Relaxed structures: MnFePtPd

In MnFePtPd, every Fe atom was replaced by Co or Ru. Each began in the structure of MnFePtPd, and the atoms and the lattice relaxed within its symmetry.

MnCoPtPd (Pmmm), spin-polarized, relaxed in PBE (GPAW):
{"group": "Pmmm", "cell": {"a": 3.735, "b": 3.87, "c": 3.88}, "sites": [["Co", "1c", 0, 0, 0.5], ["Mn", "1e", 0, 0.5, 0], ["Pd", "1b", 0.5, 0, 0], ["Pt", "1h", 0.5, 0.5, 0.5]]}

MnRuPtPd (Pmmm), held on the lattice of MnFePtPd, spin-polarized, relaxed in PBE (GPAW) (doubtful):
{"group": "Pmmm", "cell": {"a": 3.662, "b": 3.962, "c": 3.987}, "sites": [["Mn", "1e", 0, 0.5, 0], ["Pd", "1b", 0.5, 0, 0], ["Pt", "1h", 0.5, 0.5, 0.5], ["Ru", "1c", 0, 0, 0.5]]}
